Relaxed structures: ZrTaAg

In ZrTaAg, a fraction x of the Ag atoms was replaced by Au. Every composition used one cell of 12 atoms with 4 of these sites, and the atoms and the lattice relaxed.

ZrTaAg (P4/nmm), relaxed in SOGGA11 (VASP):
{"group": "P4/nmm", "origin": 2, "cell": {"a": 3.447, "c": 10.022}, "sites": [["Ag", "2c", 0.25, 0.25, 0.0778], ["Ta", "2c", 0.25, 0.25, 0.4247], ["Zr", "2c", 0.25, 0.25, 0.7494]]}

ZrTaAg (P4/nmm), relaxed in r2SCAN+SOC (our DFT code):
{"group": "P4/nmm", "origin": 2, "cell": {"a": 3.419, "c": 9.843}, "sites": [["Ag", "2c", 0.25, 0.25, 0.0758], ["Ta", "2c", 0.25, 0.25, 0.4241], ["Zr", "2c", 0.25, 0.25, 0.7534]]}

ZrTaAg (P4/nmm), relaxed in HSEsol (our DFT code):
{"group": "P4/nmm", "origin": 2, "cell": {"a": 3.4, "c": 9.717}, "sites": [["Ag", "2c", 0.25, 0.25, 0.0758], ["Ta", "2c", 0.25, 0.25, 0.4241], ["Zr", "2c", 0.25, 0.25, 0.7538]]}

Zr4Ta4Ag3Au (I4mm), relaxed in PBEsol (our DFT code):
{"group": "I4mm", "cell": {"a": 4.813, "c": 19.305}, "sites": [["Ag", "2a", 0, 0, 0.7127], ["Ag", "4b", 0, 0.5, 0.2883], ["Au", "2a", 0, 0, 0.2088], ["Ta", "2a", 0, 0, 0.0377], ["Ta", "2a", 0, 0, 0.5386], ["Ta", "4b", 0, 0.5, 0.4618], ["Zr", "2a", 0, 0, 0.3712], ["Zr", "2a", 0, 0, 0.8737], ["Zr", "4b", 0, 0.5, 0.1285]]}

Zr4Ta4Ag3Au (I4mm), relaxed in HSE06 (our DFT code):
{"group": "I4mm", "cell": {"a": 4.877, "c": 19.401}, "sites": [["Ag", "2a", 0, 0, 0.7125], ["Ag", "4b", 0, 0.5, 0.2885], ["Au", "2a", 0, 0, 0.208], ["Ta", "2a", 0, 0, 0.0372], ["Ta", "2a", 0, 0, 0.538], ["Ta", "4b", 0, 0.5, 0.4625], ["Zr", "2a", 0, 0, 0.3715], ["Zr", "2a", 0, 0, 0.8748], ["Zr", "4b", 0, 0.5, 0.1281]]}

Zr2Ta2AgAu (P4mm), relaxed in r2SCAN (our DFT code):
{"group": "P4mm", "cell": {"a": 3.451, "c": 9.655}, "sites": [["Ag", "1a", 0, 0, 0.0777], ["Au", "1b", 0.5, 0.5, 0.9181], ["Ta", "1a", 0, 0, 0.4245], ["Ta", "1b", 0.5, 0.5, 0.5755], ["Zr", "1a", 0, 0, 0.7594], ["Zr", "1b", 0.5, 0.5, 0.2446]]}

Zr2Ta2AgAu (P4mm), relaxed in PBEsol (our DFT code):
{"group": "P4mm", "cell": {"a": 3.417, "c": 9.578}, "sites": [["Ag", "1a", 0, 0, 0.0775], ["Au", "1b", 0.5, 0.5, 0.9189], ["Ta", "1a", 0, 0, 0.4237], ["Ta", "1b", 0.5, 0.5, 0.5762], ["Zr", "1a", 0, 0, 0.7595], ["Zr", "1b", 0.5, 0.5, 0.2441]]}

Zr2Ta2AgAu (P4mm), relaxed in SOGGA11 (VASP):
{"group": "P4mm", "cell": {"a": 3.476, "c": 9.722}, "sites": [["Ag", "1a", 0, 0, 0.0764], ["Au", "1b", 0.5, 0.5, 0.9154], ["Ta", "1a", 0, 0, 0.4253], ["Ta", "1b", 0.5, 0.5, 0.5759], ["Zr", "1a", 0, 0, 0.7608], ["Zr", "1b", 0.5, 0.5, 0.2462]]}

Zr2Ta2AgAu (P4mm), relaxed in r2SCAN+SOC (our DFT code):
{"group": "P4mm", "cell": {"a": 3.452, "c": 9.632}, "sites": [["Ag", "1a", 0, 0, 0.0773], ["Au", "1b", 0.5, 0.5, 0.9178], ["Ta", "1a", 0, 0, 0.4246], ["Ta", "1b", 0.5, 0.5, 0.5756], ["Zr", "1a", 0, 0, 0.7604], ["Zr", "1b", 0.5, 0.5, 0.2442]]}

Zr2Ta2AgAu (P4mm), relaxed in HSEsol (our DFT code):
{"group": "P4mm", "cell": {"a": 3.429, "c": 9.54}, "sites": [["Ag", "1a", 0, 0, 0.0771], ["Au", "1b", 0.5, 0.5, 0.9185], ["Ta", "1a", 0, 0, 0.4249], ["Ta", "1b", 0.5, 0.5, 0.5753], ["Zr", "1a", 0, 0, 0.7601], ["Zr", "1b", 0.5, 0.5, 0.244]]}

Zr2Ta2AgAu (P4mm), relaxed in HSE06 (our DFT code):
{"group": "P4mm", "cell": {"a": 3.46, "c": 9.622}, "sites": [["Ag", "1a", 0, 0, 0.0776], ["Au", "1b", 0.5, 0.5, 0.9174], ["Ta", "1a", 0, 0, 0.4254], ["Ta", "1b", 0.5, 0.5, 0.5751], ["Zr", "1a", 0, 0, 0.7595], ["Zr", "1b", 0.5, 0.5, 0.245]]}

Zr4Ta4AgAu3 (I4mm), relaxed in PBEsol (our DFT code):
{"group": "I4mm", "cell": {"a": 4.849, "c": 19.03}, "sites": [["Ag", "2a", 0, 0, 0.7881], ["Au", "2a", 0, 0, 0.2924], ["Au", "4b", 0, 0.5, 0.2089], ["Ta", "2a", 0, 0, 0.4626], ["Ta", "2a", 0, 0, 0.9616], ["Ta", "4b", 0, 0.5, 0.0379], ["Zr", "2a", 0, 0, 0.1313], ["Zr", "2a", 0, 0, 0.6288], ["Zr", "4b", 0, 0.5, 0.3709]]}

Zr4Ta4AgAu3 (I4mm), relaxed in HSE06 (our DFT code):
{"group": "I4mm", "cell": {"a": 4.913, "c": 19.073}, "sites": [["Ag", "2a", 0, 0, 0.7881], ["Au", "2a", 0, 0, 0.2929], ["Au", "4b", 0, 0.5, 0.2082], ["Ta", "2a", 0, 0, 0.4637], ["Ta", "2a", 0, 0, 0.9627], ["Ta", "4b", 0, 0.5, 0.037], ["Zr", "2a", 0, 0, 0.1316], ["Zr", "2a", 0, 0, 0.6286], ["Zr", "4b", 0, 0.5, 0.371]]}

ZrTaAu (P4/nmm), relaxed in r2SCAN (our DFT code):
{"group": "P4/nmm", "origin": 2, "cell": {"a": 3.485, "c": 9.487}, "sites": [["Au", "2c", 0.25, 0.25, 0.0848], ["Ta", "2c", 0.25, 0.25, 0.4259], ["Zr", "2c", 0.25, 0.25, 0.7611]]}

ZrTaAu (P4/nmm), relaxed in PBEsol (our DFT code):
{"group": "P4/nmm", "origin": 2, "cell": {"a": 3.444, "c": 9.443}, "sites": [["Au", "2c", 0.25, 0.25, 0.9166], ["Ta", "2c", 0.25, 0.25, 0.5753], ["Zr", "2c", 0.25, 0.25, 0.2393]]}

ZrTaAu (P4/nmm), relaxed in SOGGA11 (VASP):
{"group": "P4/nmm", "origin": 2, "cell": {"a": 3.507, "c": 9.491}, "sites": [["Au", "2c", 0.25, 0.25, 0.9158], ["Ta", "2c", 0.25, 0.25, 0.5739], ["Zr", "2c", 0.25, 0.25, 0.2361]]}

ZrTaAu (P4/nmm), relaxed in r2SCAN+SOC (our DFT code):
{"group": "P4/nmm", "origin": 2, "cell": {"a": 3.486, "c": 9.458}, "sites": [["Au", "2c", 0.25, 0.25, 0.0847], ["Ta", "2c", 0.25, 0.25, 0.4259], ["Zr", "2c", 0.25, 0.25, 0.7622]]}

ZrTaAu (P4/nmm), relaxed in HSE06 (our DFT code):
{"group": "P4/nmm", "origin": 2, "cell": {"a": 3.485, "c": 9.474}, "sites": [["Au", "2c", 0.25, 0.25, 0.0844], ["Ta", "2c", 0.25, 0.25, 0.4267], ["Zr", "2c", 0.25, 0.25, 0.7612]]}
